Relaxed structures: WSCl4

In WSCl4, every Cl atom was replaced by Br or I. Each began in the structure of WSCl4, and the atoms and the lattice relaxed within its symmetry.

WSCl4 (P-1), relaxed in r2SCAN+D3(BJ) (VASP):
{"group": "P-1", "cell": {"a": 6.044, "b": 6.895, "c": 8.174, "alpha": 76.04, "beta": 68.71, "gamma": 85.95}, "sites": [["Cl", "2i", 0.0791, 0.2329, 0.0278], ["Cl", "2i", 0.1215, 0.1568, 0.5813], ["Cl", "2i", 0.2506, 0.6554, 0.6039], ["Cl", "2i", 0.451, 0.0473, 0.2135], ["S", "2i", 0.3112, 0.5348, 0.2033], ["W", "2i", 0.1388, 0.2582, 0.282]]}

WSCl4 (P-1), relaxed in rev-vdW-DF2 (VASP):
{"group": "P-1", "cell": {"a": 6.023, "b": 6.843, "c": 8.142, "alpha": 76.03, "beta": 68.44, "gamma": 86.15}, "sites": [["Cl", "2i", 0.0784, 0.2345, 0.0238], ["Cl", "2i", 0.1185, 0.153, 0.5854], ["Cl", "2i", 0.2559, 0.6552, 0.6011], ["Cl", "2i", 0.4537, 0.0448, 0.2117], ["S", "2i", 0.312, 0.5353, 0.2041], ["W", "2i", 0.1358, 0.2545, 0.2822]]}

WSCl4 (P-1), relaxed in LDA (GPAW):
{"group": "P-1", "cell": {"a": 5.821, "b": 6.605, "c": 7.816, "alpha": 100.73, "beta": 111.54, "gamma": 93.76}, "sites": [["Cl", "2i", 0.0921, 0.7627, 0.0142], ["Cl", "2i", 0.1383, 0.6539, 0.4055], ["Cl", "2i", 0.2922, 0.1474, 0.4064], ["Cl", "2i", 0.3321, 0.0391, 0.7942], ["S", "2i", 0.4783, 0.5364, 0.7943], ["W", "2i", 0.4142, 0.7501, 0.2812]]}

WSBr4 (P-1), relaxed in r2SCAN+D3(BJ) (VASP):
{"group": "P-1", "cell": {"a": 6.394, "b": 7.255, "c": 8.405, "alpha": 101.68, "beta": 111.02, "gamma": 93.11}, "sites": [["Br", "2i", 0.1091, 0.7572, 0.016], ["Br", "2i", 0.1452, 0.6585, 0.4043], ["Br", "2i", 0.2956, 0.1581, 0.4101], ["Br", "2i", 0.3305, 0.0607, 0.7975], ["S", "2i", 0.488, 0.5312, 0.7919], ["W", "2i", 0.4232, 0.7359, 0.2808]]}

WSBr4 (P-1), relaxed in rev-vdW-DF2 (VASP):
{"group": "P-1", "cell": {"a": 6.398, "b": 7.126, "c": 8.316, "alpha": 102.63, "beta": 110.48, "gamma": 91.89}, "sites": [["Br", "2i", 0.1095, 0.7516, 0.0102], ["Br", "2i", 0.1438, 0.6623, 0.4094], ["Br", "2i", 0.2965, 0.1528, 0.4041], ["Br", "2i", 0.328, 0.0656, 0.8023], ["S", "2i", 0.484, 0.5381, 0.7867], ["W", "2i", 0.4209, 0.7387, 0.2814]]}

WSI4 (P-1), relaxed in r2SCAN+D3(BJ) (VASP):
{"group": "P-1", "cell": {"a": 7.142, "b": 7.494, "c": 8.499, "alpha": 73.94, "beta": 72.35, "gamma": 87.05}, "sites": [["I", "2i", 0.1389, 0.7213, 0.0076], ["I", "2i", 0.1547, 0.6872, 0.5674], ["I", "2i", 0.308, 0.1547, 0.6068], ["I", "2i", 0.3233, 0.1246, 0.1683], ["S", "2i", 0.4865, 0.5479, 0.2306], ["W", "2i", 0.4246, 0.7259, 0.718]]}

WSI4 (P-1), relaxed in rev-vdW-DF2 (VASP):
{"group": "P-1", "cell": {"a": 7.122, "b": 7.34, "c": 8.445, "alpha": 73.19, "beta": 72.52, "gamma": 85.75}, "sites": [["I", "2i", 0.1379, 0.7154, 0.0132], ["I", "2i", 0.1515, 0.6912, 0.5645], ["I", "2i", 0.3074, 0.1552, 0.6093], ["I", "2i", 0.3209, 0.1311, 0.1633], ["S", "2i", 0.4834, 0.5576, 0.2316], ["W", "2i", 0.4228, 0.727, 0.7184]]}

WSI4 (P-1), relaxed in LDA (GPAW):
{"group": "P-1", "cell": {"a": 6.973, "b": 7.094, "c": 8.196, "alpha": 72.85, "beta": 72.64, "gamma": 84.37}, "sites": [["I", "2i", 0.1383, 0.7096, 0.02], ["I", "2i", 0.1498, 0.696, 0.5597], ["I", "2i", 0.3058, 0.1592, 0.6123], ["I", "2i", 0.318, 0.1405, 0.1563], ["S", "2i", 0.4806, 0.5677, 0.2316], ["W", "2i", 0.423, 0.7264, 0.7186]]}

WSBr4 (P-1), held on the lattice of WSCl4, relaxed in r2SCAN+D3(BJ) (VASP):
{"group": "P-1", "cell": {"a": 6.044, "b": 6.895, "c": 8.173, "alpha": 76.04, "beta": 68.72, "gamma": 85.96}, "sites": [["Br", "2i", 0.079, 0.2447, 0.0039], ["Br", "2i", 0.1171, 0.1513, 0.5989], ["Br", "2i", 0.2751, 0.6455, 0.5986], ["Br", "2i", 0.4756, 0.0406, 0.2024], ["S", "2i", 0.3113, 0.5341, 0.2062], ["W", "2i", 0.1384, 0.2584, 0.2783]]}

WSBr4 (P-1), held on the lattice of WSCl4, relaxed in rev-vdW-DF2 (VASP):
{"group": "P-1", "cell": {"a": 6.023, "b": 6.843, "c": 8.142, "alpha": 76.03, "beta": 68.44, "gamma": 86.15}, "sites": [["Br", "2i", 0.0795, 0.2475, 0.9999], ["Br", "2i", 0.1144, 0.1493, 0.6025], ["Br", "2i", 0.2804, 0.6461, 0.5957], ["Br", "2i", 0.4807, 0.0403, 0.1998], ["S", "2i", 0.3122, 0.5371, 0.2076], ["W", "2i", 0.1369, 0.2566, 0.2783]]}

WSBr4 (P-1), held on the lattice of WSCl4, relaxed in LDA (GPAW):
{"group": "P-1", "cell": {"a": 5.82, "b": 6.603, "c": 7.815, "alpha": 100.74, "beta": 111.51, "gamma": 93.79}, "sites": [["Br", "2i", 0.074, 0.7475, 0.9919], ["Br", "2i", 0.1195, 0.6473, 0.4105], ["Br", "2i", 0.2805, 0.1479, 0.3907], ["Br", "2i", 0.3134, 0.0411, 0.8065], ["S", "2i", 0.4752, 0.5443, 0.7898], ["W", "2i", 0.415, 0.7435, 0.2778]]}
